Computed properties of CrTi6C4Ge (P-6m2)

CrTi6C4Ge was derived from CrTi6C4Si (P-6m2; itself made from Ti3C2Si by substitution) by replacing Si by Ge.

The geometry is from PBE (VASP, 520 eV cutoff) under symmetry constraints. Single-point runs followed with PBEsol (Quantum ESPRESSO). Values from the machine-learned potential PET-OMat-S follow a separate relaxation.

Computing times, on virtual CPUs of a shared server
Method | k-points | One run
PBE (VASP) | 13×13×2 | not given
PBEsol (Quantum ESPRESSO) | 13×13×2 | 11 min on 8 CPUs
PET-OMat-S | n/a | under 1 s on 1 CPU
One run is the wall time to compute the 12-atom cell from scratch, at fixed geometry with those k-points, plus any analysis of its bands, orbitals and charges, which differs between methods.

The density of states is a broadened average over interpolated bands, and can be 20% or more from the value at the Fermi level itself. The formation energy's elemental references include diamond-cubic C. The spins were started parallel, and another order may lie lower. A review of the runs doubts the spin moment per atom and density of states from PBEsol (Quantum ESPRESSO), as the run may have ended in a false, metastable or unconverged electronic or spin state.

{"space_group": "P-6m2 (No. 187)", "abc_angstrom": [3.068, 3.068, 18.148], "angles": [90, 90, 120], "sites": [["C", "2h", 0.3333, 0.6667, 0.1811], ["C", "2i", 0.6667, 0.3333, 0.323], ["Ge", "1b", 0, 0, 0.5], ["Ti", "2i", 0.6667, 0.3333, 0.1191], ["Ti", "2h", 0.3333, 0.6667, 0.3834], ["Ti", "2g", 0, 0, 0.2518], ["Cr", "1a", 0, 0, 0]]}

At 0 K, PET-OMat-S finds no imaginary vibration in a supercell of 48 atoms.

Property | Method and value
Formation energy (eV/atom) | PBE gives −0.694, PET-OMat-S gives −0.692
Spin moment per atom (μB) | PBE gives 0.18, PBEsol gives 0.00
Volume per atom (Å³) | PBE gives 12.32, PET-OMat-S gives 12.23
Bulk modulus (GPa) | PET-OMat-S gives 192
Density of states within 0.4 eV of E_F (states/eV per atom) | PBE gives 0.43, PBEsol gives 0.62

It has no band gap in PBE, and the states at the Fermi level are mainly Ti d and Cr d. In Quantum ESPRESSO, PBE converged to another spin state.